Orthorhombic Mg3NiSi2O8 from first principles

The starting structure is that of Mg3FeSi2O8 (Pmc21), with Fe replaced by Ni.

VASP relaxed the atoms and the lattice in PBE+U, with PBE PAW potentials (O, Mg, Si, Ni_pv), a 520 eV cutoff, Gaussian smearing of 0.05 eV, U = 6.2 eV on Ni d and 4×5×2 k-points along the computed cell's own vectors. r2SCAN was run once at that geometry, with no U, from the same starting spins. The spins are collinear and spin–orbit coupling is left out, so no moment has an orbital part. An atom's moment is the part within a sphere round it, so the atoms' moments needn't add up to the cell's. In a test, such moments on V to Ni lay typically 0.2 to 0.4 μB from measured ordered moments. In a test, a search of spin orders like the one below ended with antiparallel spins for three in four known antiferromagnets, and with parallel ones for seven in eight ferromagnets.

Computing times, on virtual CPUs of a shared Intel Xeon server
Method | k-points | Work | Runs | Total CPU time
PBE+U (VASP) | 4×5×2 | 1 cell of 28 atoms, relaxed | 3 | 69 min
r2SCAN (VASP) | 4×5×2 | 1 cell of 28 atoms, fixed geometry | 1 | 52 min
A total includes any relaxation, mostly from another method's geometry, and further runs for band edges, spin states, other properties or references, whose cells and meshes can differ.

The PBE+U formation energy is against the pure elements, each relaxed by the same method but with no U on Ni. It includes the fitted corrections of Wang et al. (2021) that the Materials Project uses: −0.687 eV for each O and −2.541 eV for each Ni. In a test on known compounds, such values lay typically 0.05 eV per atom from measured enthalpies, and over 0.18 in one case of ten. It doesn't show whether the crystal is stable against other compounds.

The crystal is orthorhombic, Pmc21 (No. 26), with a = 6.027 Å, b = 4.795 Å, c = 10.252 Å. These and the sites are of the conventional cell, and the computed one has 28 atoms.

Element | Site | Position | Spin moment in PBE+U (μB) | Spin moment in r2SCAN (μB)
O | 4c | 0.2813, 0.5269, 0.3367 | 0.03 | 0.04
O | 4c | 0.2174, 0.0267, 0.1629 | 0.02 | 0.04
O | 2b | 1/2, 0.0170, 0.4086 | 0.02 | 0.03
O | 2a | 0, 0.5185, 0.0914 | 0.00 | 0.00
O | 2b | 1/2, 0.4726, 0.0535 | 0.03 | 0.04
O | 2a | 0, 0.0289, 0.9461 | 0.00 | 0.00
Mg | 2a | 0, 0.7427, 0.2764 | 0.00 | 0.00
Mg | 4c | 0.2504, 0.2486, 0.5002 | 0.00 | 0.00
Si | 2b | 1/2, 0.6764, 0.4056 | 0.00 | 0.00
Si | 2a | 0, 0.1786, 0.0936 | 0.00 | 0.00
Ni | 2b | 1/2, 0.2448, 0.2251 | 1.81 | 1.72

Property | Method and value
Net spin moment of the 28-atom cell | PBE+U gives 4.00 μB, r2SCAN gives 4.02 μB
Formation energy | PBE+U gives −2.951 eV/atom
Volume | PBE+U gives 10.58 Å³ per atom

In PBE+U the state given has parallel spins, and a gap at the computed k-points. Its spins started with sizes of 3 μB on Ni. The crystal was first relaxed from a start with parallel spins, and one other pattern of signs was then tried at that geometry. The first state is the one given. The other had antiparallel spins that cancel, and lay within 1 meV per atom of Ni of it, above or below. So small a difference leaves the true order open. The relaxation kept the symmetry of the atoms and their starting spins. Any distortions of under 0.02 Å were then averaged out.